Relaxed structures: InAlB2P4

One point defect at a time was put into InAlB2P4: In-on-Al antisite; P vacancy (site 1 of 3); Al-on-P antisite (site 2 of 3). The perfect cell has 32 atoms. Its lattice was held, and the atoms relaxed.

A neutral In-on-Al antisite in InAlB2P4 (Pmm2), 32-atom cell, relaxed in r2SCAN:
{"group": "Fmm2", "cell": {"a": 14.145, "b": 14.161, "c": 10.763}, "sites": [["Al", "4a", 0, 0, 0.9992], ["Al", "8d", 0.2499, 0, 0.9996], ["B", "16e", 0.1249, 0.1241, 0.2473], ["B", "16e", 0.1264, 0.1224, 0.7528], ["In", "4a", 0, 0, 0.5004], ["In", "8b", 0.25, 0.25, 0.4997], ["In", "8c", 0, 0.2497, 0], ["P", "8c", 0, 0.1179, 0.8509], ["P", "8c", 0, 0.1243, 0.3419], ["P", "8d", 0.1246, 0, 0.1401], ["P", "8d", 0.1312, 0, 0.6497], ["P", "16e", 0.1256, 0.2482, 0.6582], ["P", "16e", 0.2482, 0.1188, 0.3508]]}

A neutral In-on-Al antisite in InAlB2P4 (Pmm2), 32-atom cell, relaxed in PBEsol:
{"group": "Fmm2", "cell": {"a": 14.039, "b": 14.065, "c": 10.738}, "sites": [["Al", "4a", 0, 0, 0.9995], ["Al", "8d", 0.25, 0, 0.4998], ["B", "16e", 0.1251, 0.1239, 0.2473], ["B", "16e", 0.1262, 0.1227, 0.7528], ["In", "4a", 0, 0, 0.5004], ["In", "8b", 0.25, 0.25, 0.4995], ["In", "8c", 0, 0.2496, 0.9999], ["P", "8c", 0, 0.1179, 0.8498], ["P", "8c", 0, 0.1243, 0.341], ["P", "8d", 0.1247, 0, 0.1417], ["P", "8d", 0.1311, 0, 0.651], ["P", "16e", 0.1256, 0.2484, 0.659], ["P", "16e", 0.2483, 0.1187, 0.3496]]}

A neutral P vacancy (site 1 of 3) in InAlB2P4 (Pmm2), 32-atom cell, spin-polarized, relaxed in r2SCAN:
{"group": "Fmm2", "cell": {"a": 14.145, "b": 14.161, "c": 10.763}, "sites": [["Al", "8d", 0.0958, 0, 0.1276], ["Al", "8d", 0.1293, 0, 0.6239], ["B", "8c", 0, 0.1181, 0.8726], ["B", "8c", 0, 0.1518, 0.3975], ["B", "16e", 0.2479, 0.122, 0.3728], ["In", "16e", 0.1259, 0.2464, 0.1237], ["P", "4a", 0, 0, 0.7638], ["P", "8b", 0.25, 0.25, 0.2841], ["P", "8c", 0, 0.243, 0.7837], ["P", "8d", 0.2367, 0, 0.261], ["P", "16e", 0.1226, 0.119, 0.4729], ["P", "16e", 0.1252, 0.1147, 0.9725]]}

A neutral P vacancy (site 1 of 3) in InAlB2P4 (Pmm2), 32-atom cell, spin-polarized, relaxed in PBEsol:
{"group": "Fmm2", "cell": {"a": 14.039, "b": 14.065, "c": 10.738}, "sites": [["Al", "8d", 0.0952, 0, 0.1312], ["Al", "8d", 0.1294, 0, 0.624], ["B", "8c", 0, 0.1177, 0.8736], ["B", "8c", 0, 0.151, 0.395], ["B", "16e", 0.2482, 0.1218, 0.373], ["In", "16e", 0.1262, 0.2467, 0.1229], ["P", "4a", 0, 0, 0.7653], ["P", "8b", 0.25, 0.25, 0.2853], ["P", "8c", 0, 0.2422, 0.7836], ["P", "8d", 0.2368, 0, 0.2626], ["P", "16e", 0.1225, 0.1185, 0.4707], ["P", "16e", 0.1252, 0.1139, 0.9723]]}

A neutral Al-on-P antisite (site 2 of 3) in InAlB2P4 (Pmm2), 32-atom cell, relaxed in r2SCAN:
32
Lattice="7.0725 0 5.3817 -7.0725 0 5.3817 0 -7.0807 5.3817" pbc="T T T"
Al 0 -1.458 2.026
B -1.953 -1.713 2.797
B 1.953 -1.713 2.797
In 0 -3.708 5.394
P 0 -1.718 6.926
P 0 -5.721 7.015
P -3.517 -5.399 7.006
P 3.517 -5.399 7.006
P -3.515 -1.692 6.999
P 3.515 -1.692 6.999
B -1.758 -1.765 7.981
B 1.758 -1.765 7.981
B -1.788 -5.4 8.098
B 1.788 -5.4 8.098
P -1.739 -3.558 9.002
P 1.739 -3.558 9.002
P -5.269 -3.554 9.091
P 5.269 -3.554 9.091
P -1.842 -7.068 9.321
P 1.842 -7.068 9.321
Al 0 -0.218 10.508
In 0 -3.166 10.714
Al -3.61 -7.073 10.805
Al 3.61 -7.073 10.805
Al 0 -7.014 10.765
In -3.479 -3.559 10.76
In 3.479 -3.559 10.76
P 0 -5.216 12.307
B -1.782 -5.301 13.416
B 1.782 -5.301 13.416
P -1.797 -7.074 14.511
P 1.797 -7.074 14.511

A neutral Al-on-P antisite (site 2 of 3) in InAlB2P4 (Pmm2), 32-atom cell, relaxed in PBEsol:
32
Lattice="7.0193 0 5.3691 -7.0193 0 5.3691 0 -7.0327 5.3691" pbc="T T T"
Al 0 -1.43 2.054
B -1.96 -1.703 2.802
B 1.96 -1.703 2.802
In 0 -3.7 5.386
P 0 -1.713 6.913
P 0 -5.697 7.015
P -3.488 -5.358 7.002
P 3.488 -5.358 7.002
P -3.481 -1.685 6.987
P 3.481 -1.685 6.987
B -1.737 -1.755 7.961
B 1.737 -1.755 7.961
B -1.769 -5.361 8.081
B 1.769 -5.361 8.081
P -1.717 -3.532 8.974
P 1.717 -3.532 8.974
P -5.232 -3.53 9.06
P 5.232 -3.53 9.06
P -1.836 -7.02 9.287
P 1.836 -7.02 9.287
Al 0 -0.231 10.485
Al 0 -6.966 10.734
In -3.449 -3.539 10.731
In 3.449 -3.539 10.731
In 0 -3.127 10.706
Al -3.599 -7.023 10.779
Al 3.599 -7.023 10.779
P 0 -5.171 12.282
B -1.764 -5.263 13.378
B 1.764 -5.263 13.378
P -1.782 -7.026 14.451
P 1.782 -7.026 14.451
